Relaxed structures: LiVAsO5

A uniaxial stress strained LiVAsO5 along [100]. Positive strain is tensile. The atoms and the rest of the lattice relaxed, so that the only stress is the imposed one.

LiVAsO5 (Pnma), spin-polarized, relaxed in PBE (VASP):
{"group": "Pnma", "cell": {"a": 7.689, "b": 6.53, "c": 7.56}, "sites": [["As", "4c", 0.1251, 0.75, 0.6233], ["Li", "4a", 0, 0, 0], ["O", "4c", 0.0623, 0.25, 0.4968], ["O", "4c", 0.1199, 0.75, 0.1672], ["O", "4c", 0.1869, 0.25, 0.9966], ["O", "8d", 0.1272, 0.5433, 0.7652], ["V", "4c", 0.1728, 0.25, 0.7244]]}

LiVAsO5 (Pnma), -0.75% uniaxial strain along [100], spin-polarized, relaxed in PBE (VASP):
{"group": "Pnma", "cell": {"a": 7.631, "b": 6.539, "c": 7.579}, "sites": [["As", "4c", 0.1251, 0.75, 0.6238], ["Li", "4a", 0, 0, 0], ["O", "4c", 0.0634, 0.25, 0.4966], ["O", "4c", 0.1191, 0.75, 0.1698], ["O", "4c", 0.1858, 0.25, 0.9971], ["O", "8d", 0.127, 0.5436, 0.7652], ["V", "4c", 0.1713, 0.25, 0.7252]]}

LiVAsO5 (Pnma), +0.75% uniaxial strain along [100], spin-polarized, relaxed in PBE (VASP):
{"group": "Pnma", "cell": {"a": 7.746, "b": 6.52, "c": 7.543}, "sites": [["As", "4c", 0.125, 0.75, 0.6228], ["Li", "4a", 0, 0, 0], ["O", "4c", 0.0614, 0.25, 0.4969], ["O", "4c", 0.1207, 0.75, 0.1647], ["O", "4c", 0.1882, 0.25, 0.996], ["O", "8d", 0.1273, 0.5431, 0.7651], ["V", "4c", 0.1742, 0.25, 0.7236]]}

LiVAsO5 (Pnma), +1.5% uniaxial strain along [100], spin-polarized, relaxed in PBE (VASP):
{"group": "Pnma", "cell": {"a": 7.804, "b": 6.511, "c": 7.528}, "sites": [["As", "4c", 0.1249, 0.75, 0.6222], ["Li", "4a", 0, 0, 0], ["O", "4c", 0.0604, 0.25, 0.4971], ["O", "4c", 0.1215, 0.75, 0.1621], ["O", "4c", 0.1895, 0.25, 0.9954], ["O", "8d", 0.1274, 0.5429, 0.7649], ["V", "4c", 0.1755, 0.25, 0.7228]]}

LiVAsO5 (Pnma), +1.5% uniaxial strain along [100], other dimensions held, spin-polarized, relaxed in PBE (VASP):
{"group": "Pnma", "cell": {"a": 7.804, "b": 6.53, "c": 7.56}, "sites": [["As", "4c", 0.1253, 0.75, 0.6217], ["Li", "4a", 0, 0, 0], ["O", "4c", 0.0597, 0.25, 0.4978], ["O", "4c", 0.122, 0.75, 0.1623], ["O", "4c", 0.1893, 0.25, 0.9947], ["O", "8d", 0.1274, 0.5431, 0.7637], ["V", "4c", 0.1749, 0.25, 0.7225]]}
